Relaxed structures: TaCoSi

In TaCoSi, one Si atom in 8 was replaced by Al or Ge. All runs used one cell of 24 atoms, in which the atoms and the lattice relaxed.

TaCoSi (Pnma), relaxed in r2SCAN+SOC:
{"group": "Pnma", "cell": {"a": 6.178, "b": 3.628, "c": 6.972}, "sites": [["Co", "4c", 0.1404, 0.75, 0.5639], ["Si", "4c", 0.2243, 0.25, 0.3828], ["Ta", "4c", 0.0194, 0.75, 0.1794]]}

TaCoSi (Pnma), relaxed in HSE12s:
{"group": "Pnma", "cell": {"a": 6.151, "b": 3.621, "c": 6.918}, "sites": [["Co", "4c", 0.1372, 0.75, 0.5639], ["Si", "4c", 0.2238, 0.25, 0.3856], ["Ta", "4c", 0.0173, 0.75, 0.1809]]}

Al substituting for Si in TaCoSi (Pnma), 1 in 8, relaxed in r2SCAN:
24
Lattice="-6.2003 3.6456 0.0015 6.2003 3.6456 -0.0015 0.0017 -3.6456 -6.9814" pbc="T T T"
Co -2.239 0.911 -6.571
Co 3.969 0.911 -6.539
Si -4.471 0.911 -6.171
Si 1.698 0.911 -6.166
Ta -0.103 -0.943 -5.733
Ta -0.103 2.766 -5.733
Ta -3.228 2.749 -4.752
Ta 2.972 2.72 -4.753
Al -1.373 0.911 -4.299
Si 4.807 0.911 -4.307
Co 0.922 0.911 -3.934
Co 0.873 4.557 -3.937
Co -0.864 -0.95 -3.018
Co -0.864 2.773 -3.018
Si -4.815 2.734 -2.677
Si 1.385 2.735 -2.679
Ta -3.007 0.911 -2.211
Ta 3.219 0.911 -2.232
Ta 0.11 0.911 -1.268
Ta 0.111 4.557 -1.254
Si -1.712 2.732 -0.809
Si 4.488 2.736 -0.811
Co -3.977 2.73 -0.451
Co 2.224 2.739 -0.452

Al substituting for Si in TaCoSi (Pnma), 1 in 8, relaxed in PBEsol:
24
Lattice="-6.1772 3.6372 0.0015 6.1772 3.6372 -0.0015 0.0017 -3.6372 -6.97" pbc="T T T"
Co -2.223 0.909 -6.563
Co 3.959 0.909 -6.531
Si -4.455 0.909 -6.156
Si 1.689 0.909 -6.15
Ta -0.107 -0.942 -5.726
Ta -0.107 2.761 -5.726
Ta -3.221 2.743 -4.742
Ta 2.956 2.713 -4.743
Al -1.37 0.909 -4.299
Si 4.787 0.909 -4.305
Co 0.925 0.909 -3.925
Co 0.877 4.547 -3.929
Co -0.867 -0.948 -3.015
Co -0.867 2.767 -3.015
Si -4.795 2.727 -2.667
Si 1.382 2.729 -2.668
Ta -2.991 0.909 -2.21
Ta 3.211 0.909 -2.231
Ta 0.115 0.909 -1.264
Ta 0.115 4.547 -1.25
Si -1.705 2.726 -0.813
Si 4.472 2.73 -0.815
Co -3.969 2.723 -0.447
Co 2.209 2.733 -0.449

Al substituting for Si in TaCoSi (Pnma), 1 in 8, relaxed in HSE06:
24
Lattice="-6.1977 3.6362 0.0028 6.1977 3.6362 -0.0028 0.0032 -3.6362 -6.9482" pbc="T T T"
Co -2.249 0.909 -6.538
Co 3.956 0.909 -6.511
Si -4.465 0.909 -6.154
Si 1.703 0.909 -6.146
Ta -0.094 -0.942 -5.702
Ta -0.094 2.76 -5.702
Ta -3.217 2.738 -4.731
Ta 2.981 2.716 -4.734
Al -1.367 0.909 -4.267
Si 4.807 0.909 -4.274
Co 0.907 0.909 -3.917
Co 0.859 4.545 -3.917
Co -0.85 -0.946 -3.006
Co -0.85 2.764 -3.006
Si -4.817 2.728 -2.676
Si 1.381 2.726 -2.679
Ta -3.016 0.909 -2.197
Ta 3.21 0.909 -2.218
Ta 0.103 0.909 -1.265
Ta 0.105 4.545 -1.25
Si -1.714 2.725 -0.794
Si 4.484 2.729 -0.797
Co 2.236 2.732 -0.45
Co -3.961 2.723 -0.447

Al substituting for Si in TaCoSi (Pnma), 1 in 8, relaxed in HSE12s:
24
Lattice="-6.1834 3.6353 0.0034 6.1834 3.6353 -0.0034 0.0038 -3.6353 -6.9215" pbc="T T T"
Co -2.25 0.909 -6.507
Co 3.94 0.909 -6.486
Si -4.456 0.909 -6.139
Si 1.7 0.909 -6.131
Ta -0.086 -0.939 -5.673
Ta -0.086 2.757 -5.673
Ta -3.202 2.736 -4.719
Ta 2.981 2.717 -4.723
Si 4.794 0.909 -4.251
Al -1.365 0.909 -4.237
Co 0.896 0.909 -3.908
Co 0.848 4.544 -3.904
Co -0.84 -0.947 -2.994
Co -0.84 2.765 -2.994
Si -4.804 2.729 -2.676
Si 1.379 2.724 -2.68
Ta -3.017 0.909 -2.179
Ta 3.198 0.909 -2.204
Ta 0.095 0.909 -1.267
Ta 0.099 4.544 -1.251
Si -1.708 2.725 -0.781
Si 4.475 2.728 -0.785
Co 2.239 2.73 -0.451
Co -3.944 2.723 -0.447

Ge substituting for Si in TaCoSi (Pnma), 1 in 8, relaxed in r2SCAN:
24
Lattice="-6.1919 3.6416 -0.0063 6.1919 3.6416 0.0063 -0.0071 -3.6416 -6.987" pbc="T T T"
Co -2.248 0.91 -6.588
Co 3.952 0.91 -6.537
Si -4.476 0.91 -6.17
Si 1.683 0.91 -6.179
Ta -0.116 -0.932 -5.737
Ta -0.116 2.753 -5.737
Ta 2.955 2.697 -4.755
Ta -3.237 2.765 -4.761
Ge -1.421 0.91 -4.33
Si 4.803 0.91 -4.302
Co 0.896 0.91 -3.933
Co 0.873 4.552 -3.939
Co -0.862 -0.936 -3.023
Co -0.862 2.756 -3.023
Si -4.802 2.731 -2.677
Si 1.39 2.731 -2.671
Ta -2.992 0.91 -2.216
Ta 3.214 0.91 -2.235
Ta 0.114 4.552 -1.262
Ta 0.125 0.91 -1.245
Si -1.705 2.727 -0.817
Si 4.487 2.735 -0.811
Co -3.966 2.727 -0.452
Co 2.226 2.735 -0.446

Ge substituting for Si in TaCoSi (Pnma), 1 in 8, relaxed in PBEsol:
24
Lattice="-6.1695 3.6332 -0.006 6.1695 3.6332 0.006 -0.0068 -3.6332 -6.9737" pbc="T T T"
Co -2.234 0.908 -6.576
Co 3.944 0.908 -6.527
Si -4.462 0.908 -6.154
Si 1.676 0.908 -6.163
Ta -0.12 -0.929 -5.726
Ta -0.12 2.745 -5.726
Ta -3.228 2.758 -4.75
Ta 2.941 2.692 -4.744
Ge -1.417 0.908 -4.326
Si 4.784 0.908 -4.299
Co 0.898 0.908 -3.924
Co 0.876 4.542 -3.929
Co -0.865 -0.932 -3.02
Co -0.865 2.749 -3.02
Si -4.783 2.724 -2.667
Si 1.387 2.725 -2.661
Ta -2.976 0.908 -2.214
Ta 3.207 0.908 -2.232
Ta 0.117 4.542 -1.258
Ta 0.129 0.908 -1.243
Si -1.697 2.721 -0.819
Si 4.473 2.729 -0.813
Co -3.958 2.721 -0.448
Co 2.211 2.729 -0.442

Ge substituting for Si in TaCoSi (Pnma), 1 in 8, relaxed in r2SCAN+SOC:
24
Lattice="-6.1906 3.6391 -0.0063 6.1906 3.6391 0.0063 -0.0071 -3.6391 -6.9867" pbc="T T T"
Co -2.247 0.91 -6.588
Co 3.951 0.91 -6.537
Si -4.474 0.91 -6.169
Si 1.684 0.91 -6.177
Ta -0.117 -0.932 -5.74
Ta -0.117 2.751 -5.74
Ta 2.954 2.696 -4.751
Ta -3.237 2.763 -4.758
Ge -1.419 0.91 -4.332
Si 4.802 0.91 -4.303
Co 0.896 0.91 -3.932
Co 0.873 4.549 -3.939
Co -0.862 -0.935 -3.023
Co -0.862 2.755 -3.023
Si -4.802 2.729 -2.675
Si 1.389 2.73 -2.669
Ta -2.991 0.91 -2.219
Ta 3.214 0.91 -2.238
Ta 0.114 4.549 -1.258
Ta 0.125 0.91 -1.242
Si -1.705 2.725 -0.818
Si 4.485 2.734 -0.812
Co -3.966 2.725 -0.451
Co 2.225 2.733 -0.445

Ge substituting for Si in TaCoSi (Pnma), 1 in 8, relaxed in HSE06:
24
Lattice="-6.1835 3.634 -0.0062 6.1835 3.634 0.0062 -0.0071 -3.634 -6.9563" pbc="T T T"
Co -2.255 0.908 -6.559
Co 3.935 0.908 -6.51
Si -4.467 0.908 -6.154
Si 1.685 0.908 -6.159
Ta -0.11 -0.929 -5.708
Ta -0.11 2.746 -5.708
Ta 2.959 2.693 -4.737
Ta -3.225 2.758 -4.743
Ge -1.416 0.908 -4.304
Si 4.799 0.908 -4.273
Co 0.884 0.908 -3.912
Co 0.859 4.542 -3.922
Co -0.849 -0.934 -3.01
Co -0.849 2.751 -3.01
Si -4.799 2.725 -2.675
Si 1.385 2.726 -2.669
Ta -2.995 0.908 -2.203
Ta 3.202 0.908 -2.221
Ta 0.108 4.542 -1.259
Ta 0.116 0.908 -1.244
Si -1.705 2.722 -0.804
Si 4.478 2.729 -0.798
Co -3.949 2.721 -0.449
Co 2.234 2.73 -0.442

Ge substituting for Si in TaCoSi (Pnma), 1 in 8, relaxed in HSE12s:
24
Lattice="-6.1669 3.632 -0.0058 6.1669 3.632 0.0058 -0.0066 -3.632 -6.932" pbc="T T T"
Co -2.255 0.908 -6.536
Co 3.916 0.908 -6.487
Si -4.455 0.908 -6.142
Si 1.68 0.908 -6.144
Ta -0.104 -0.928 -5.685
Ta -0.104 2.744 -5.685
Ta 2.956 2.692 -4.725
Ta -3.211 2.756 -4.731
Ge -1.413 0.908 -4.283
Si 4.786 0.908 -4.251
Co 0.872 0.908 -3.897
Co 0.849 4.54 -3.908
Co -0.838 -0.934 -3
Co -0.838 2.75 -3
Si -4.785 2.724 -2.673
Si 1.382 2.724 -2.667
Ta -2.992 0.908 -2.19
Ta 3.189 0.908 -2.209
Ta 0.103 4.54 -1.258
Ta 0.11 0.908 -1.244
Si -1.7 2.72 -0.794
Si 4.467 2.728 -0.788
Co -3.93 2.72 -0.447
Co 2.237 2.728 -0.441
